Relaxed structures: TaSe2

In TaSe2, one Ta atom in 12 (site 2 of 2) was replaced by Cu, Ru or Lu. All runs used one cell of 36 atoms, in which the atoms and the lattice relaxed.

TaSe2 (P63/mmc), relaxed in vdW-DF3-opt1 (Quantum ESPRESSO):
{"group": "P6_3/mmc", "cell": {"a": 3.439, "c": 24.943}, "sites": [["Se", "4f", "1/3", "2/3", 0.0669], ["Se", "4f", "1/3", "2/3", 0.683], ["Ta", "2a", 0, 0, 0], ["Ta", "2b", 0, 0, 0.25]]}

Cu substituting for Ta (site 2 of 2) in TaSe2 (P63/mmc), 1 in 12, relaxed in r2SCAN+D3(BJ) (our DFT code):
{"group": "P-62m", "cell": {"a": 6.02, "c": 25.098}, "sites": [["Cu", "1b", 0, 0, 0.5], ["Se", "6i", 0, 0.333, 0.1853], ["Se", "6i", 0, 0.3438, 0.4346], ["Se", "6i", 0, 0.6658, 0.3156], ["Se", "6i", 0, 0.6667, 0.0656], ["Ta", "1a", 0, 0, 0], ["Ta", "2c", "1/3", "2/3", 0], ["Ta", "2d", "1/3", "2/3", 0.5], ["Ta", "2e", 0, 0, 0.2507], ["Ta", "4h", "1/3", "2/3", 0.2503]]}

Cu substituting for Ta (site 2 of 2) in TaSe2 (P63/mmc), 1 in 12, relaxed in rVV10 (our DFT code):
{"group": "P-62m", "cell": {"a": 6.106, "c": 25.302}, "sites": [["Cu", "1b", 0, 0, 0.5], ["Se", "6i", 0, 0.3329, 0.1844], ["Se", "6i", 0, 0.344, 0.4338], ["Se", "6i", 0, 0.6657, 0.3164], ["Se", "6i", 0, 0.6667, 0.0664], ["Ta", "1a", 0, 0, 0], ["Ta", "2c", "1/3", "2/3", 0], ["Ta", "2d", "1/3", "2/3", 0.5], ["Ta", "2e", 0, 0, 0.2506], ["Ta", "4h", "1/3", "2/3", 0.2502]]}

Cu substituting for Ta (site 2 of 2) in TaSe2 (P63/mmc), 1 in 12, relaxed in HSE06+D3(BJ) (our DFT code):
{"group": "P-62m", "cell": {"a": 5.916, "c": 23.943}, "sites": [["Cu", "1b", 0, 0, 0.5], ["Se", "6i", 0, 0.3328, 0.1817], ["Se", "6i", 0, 0.3435, 0.4313], ["Se", "6i", 0, 0.665, 0.3194], ["Se", "6i", 0, 0.6667, 0.0688], ["Ta", "1a", 0, 0, 0], ["Ta", "2c", "1/3", "2/3", 0], ["Ta", "2d", "1/3", "2/3", 0.5], ["Ta", "2e", 0, 0, 0.2509], ["Ta", "4h", "1/3", "2/3", 0.2503]]}

Ru substituting for Ta (site 2 of 2) in TaSe2 (P63/mmc), 1 in 12, relaxed in r2SCAN+D3(BJ) (our DFT code):
{"group": "P-62m", "cell": {"a": 5.978, "c": 25.314}, "sites": [["Ru", "1b", 0, 0, 0.5], ["Se", "6i", 0, 0.3266, 0.4362], ["Se", "6i", 0, 0.3331, 0.184], ["Se", "6i", 0, 0.6662, 0.3139], ["Se", "6i", 0, 0.6667, 0.0653], ["Ta", "1a", 0, 0, 0], ["Ta", "2c", "1/3", "2/3", 0], ["Ta", "2d", "1/3", "2/3", 0.5], ["Ta", "2e", 0, 0, 0.249], ["Ta", "4h", "1/3", "2/3", 0.2488]]}

Ru substituting for Ta (site 2 of 2) in TaSe2 (P63/mmc), 1 in 12, relaxed in rVV10 (our DFT code):
{"group": "P-62m", "cell": {"a": 6.064, "c": 25.496}, "sites": [["Ru", "1b", 0, 0, 0.5], ["Se", "6i", 0, 0.3273, 0.4353], ["Se", "6i", 0, 0.333, 0.1834], ["Se", "6i", 0, 0.6661, 0.315], ["Se", "6i", 0, 0.6667, 0.0662], ["Ta", "1a", 0, 0, 0], ["Ta", "2c", "1/3", "2/3", 0], ["Ta", "2d", "1/3", "2/3", 0.5], ["Ta", "2e", 0, 0, 0.2493], ["Ta", "4h", "1/3", "2/3", 0.249]]}

Ru substituting for Ta (site 2 of 2) in TaSe2 (P63/mmc), 1 in 12, relaxed in vdW-DF3-opt1 (Quantum ESPRESSO):
{"group": "P-62m", "cell": {"a": 5.931, "c": 25.156}, "sites": [["Ru", "1b", 0, 0, 0.5], ["Se", "6i", 0, 0.3258, 0.435], ["Se", "6i", 0, 0.333, 0.1816], ["Se", "6i", 0, 0.666, 0.3146], ["Se", "6i", 0, 0.6667, 0.0666], ["Ta", "1a", 0, 0, 0], ["Ta", "2c", "1/3", "2/3", 0], ["Ta", "2d", "1/3", "2/3", 0.5], ["Ta", "2e", 0, 0, 0.2482], ["Ta", "4h", "1/3", "2/3", 0.2479]]}

Ru substituting for Ta (site 2 of 2) in TaSe2 (P63/mmc), 1 in 12, relaxed in HSE06+D3(BJ) (our DFT code):
{"group": "P-62m", "cell": {"a": 5.867, "c": 24.188}, "sites": [["Ru", "1b", 0, 0, 0.5], ["Se", "6i", 0, 0.3258, 0.4331], ["Se", "6i", 0, 0.3329, 0.1797], ["Se", "6i", 0, 0.6657, 0.3169], ["Se", "6i", 0, 0.6667, 0.0685], ["Ta", "1a", 0, 0, 0], ["Ta", "2c", "1/3", "2/3", 0], ["Ta", "2d", "1/3", "2/3", 0.5], ["Ta", "2e", 0, 0, 0.2484], ["Ta", "4h", "1/3", "2/3", 0.2481]]}

Lu substituting for Ta (site 2 of 2) in TaSe2 (P63/mmc), 1 in 12, relaxed in r2SCAN+D3(BJ) (our DFT code):
{"group": "P-62m", "cell": {"a": 6.073, "c": 25.147}, "sites": [["Lu", "1b", 0, 0, 0.5], ["Se", "6i", 0, 0.3336, 0.1844], ["Se", "6i", 0, 0.3561, 0.4332], ["Se", "6i", 0, 0.6667, 0.0651], ["Se", "6i", 0, 0.6673, 0.3134], ["Ta", "1a", 0, 0, 0], ["Ta", "2c", "1/3", "2/3", 0], ["Ta", "2d", "1/3", "2/3", 0.5], ["Ta", "2e", 0, 0, 0.2487], ["Ta", "4h", "1/3", "2/3", 0.249]]}

Lu substituting for Ta (site 2 of 2) in TaSe2 (P63/mmc), 1 in 12, relaxed in rVV10 (our DFT code):
{"group": "P-62m", "cell": {"a": 6.159, "c": 25.297}, "sites": [["Lu", "1b", 0, 0, 0.5], ["Se", "6i", 0, 0.3336, 0.1837], ["Se", "6i", 0, 0.3556, 0.4323], ["Se", "6i", 0, 0.6667, 0.066], ["Se", "6i", 0, 0.6673, 0.3146], ["Ta", "1a", 0, 0, 0], ["Ta", "2c", "1/3", "2/3", 0], ["Ta", "2d", "1/3", "2/3", 0.5], ["Ta", "2e", 0, 0, 0.2489], ["Ta", "4h", "1/3", "2/3", 0.2492]]}

Lu substituting for Ta (site 2 of 2) in TaSe2 (P63/mmc), 1 in 12, relaxed in HSE06+D3(BJ) (our DFT code):
{"group": "P-62m", "cell": {"a": 5.963, "c": 24.009}, "sites": [["Lu", "1b", 0, 0, 0.5], ["Se", "6i", 0, 0.3338, 0.1806], ["Se", "6i", 0, 0.3558, 0.4298], ["Se", "6i", 0, 0.6667, 0.0682], ["Se", "6i", 0, 0.6677, 0.3169], ["Ta", "1a", 0, 0, 0], ["Ta", "2c", "1/3", "2/3", 0], ["Ta", "2d", "1/3", "2/3", 0.5], ["Ta", "2e", 0, 0, 0.2484], ["Ta", "4h", "1/3", "2/3", 0.2489]]}
